Relaxed structures: K2ClBr

The Cl and Br atoms of K2ClBr were arranged in different patterns on the sites that they share. All patterns used one cell of 16 atoms with 8 of these sites, and the atoms and the lattice relaxed.

K2ClBr (P-1), relaxed in r2SCAN (VASP):
{"group": "P-1", "cell": {"a": 4.559, "b": 7.893, "c": 7.907, "alpha": 99.62, "beta": 90.0, "gamma": 106.78}, "sites": [["Br", "2i", 0.3721, 0.7441, 0.6258], ["Cl", "2i", 0.1228, 0.2455, 0.8764], ["K", "1b", 0, 0, 0.5], ["K", "1d", 0.5, 0, 0], ["K", "2i", 0.2544, 0.509, 0.2363]]}

K2ClBr (P-1), relaxed in PBEsol (VASP):
{"group": "P-1", "cell": {"a": 4.524, "b": 7.836, "c": 7.855, "alpha": 80.34, "beta": 90.0, "gamma": 73.22}, "sites": [["Br", "2i", 0.3721, 0.256, 0.6257], ["Cl", "2i", 0.1229, 0.7543, 0.8764], ["K", "1b", 0, 0, 0.5], ["K", "1d", 0.5, 0, 0], ["K", "2i", 0.2544, 0.491, 0.2363]]}

K2ClBr (P4/mmm), relaxed in r2SCAN (VASP):
{"group": "P4/mmm", "cell": {"a": 4.568, "c": 6.46}, "sites": [["Br", "1a", 0, 0, 0], ["Cl", "1d", 0.5, 0.5, 0.5], ["K", "1b", 0, 0, 0.5], ["K", "1c", 0.5, 0.5, 0]]}

K2ClBr (Cm), relaxed in r2SCAN (VASP):
{"group": "Cm", "cell": {"a": 15.797, "b": 9.121, "c": 7.895, "beta": 109.47}, "sites": [["Br", "2a", 0.1231, 0.5, 0.7483], ["Br", "2a", 0.3741, 0, 0.2602], ["Br", "4b", 0.1235, 0.2487, 0.2543], ["Cl", "2a", 0.1238, 0, 0.7589], ["Cl", "2a", 0.3734, 0.5, 0.2499], ["Cl", "4b", 0.3735, 0.2516, 0.7543], ["K", "2a", 0.2502, 0, 0.5212], ["K", "2a", 0.2549, 0.5, 0.5033], ["K", "2a", 0.4945, 0.5, 0.9966], ["K", "2a", 0.4945, 0, 0.9959], ["K", "4b", 0.2506, 0.2502, 0.0004], ["K", "4b", 0.4966, 0.2614, 0.5084]]}

K2ClBr (Cm), relaxed in PBEsol (VASP):
{"group": "Cm", "cell": {"a": 15.681, "b": 9.053, "c": 7.837, "beta": 109.47}, "sites": [["Br", "2a", 0.1231, 0.5, 0.7482], ["Br", "2a", 0.3742, 0, 0.2602], ["Br", "4b", 0.1235, 0.2487, 0.2542], ["Cl", "2a", 0.1238, 0, 0.7588], ["Cl", "2a", 0.3734, 0.5, 0.2502], ["Cl", "4b", 0.3735, 0.2516, 0.7543], ["K", "2a", 0.2502, 0, 0.5211], ["K", "2a", 0.2548, 0.5, 0.5033], ["K", "2a", 0.4945, 0, 0.9958], ["K", "2a", 0.4945, 0.5, 0.9967], ["K", "4b", 0.2506, 0.2502, 0.0004], ["K", "4b", 0.4966, 0.2614, 0.5084]]}

K2ClBr (R-3m), relaxed in r2SCAN (VASP):
{"group": "R-3m", "cell": {"a": 4.557, "c": 22.355}, "sites": [["Br", "3a", 0, 0, 0], ["Cl", "3b", 0, 0, 0.5], ["K", "6c", 0, 0, 0.246]]}
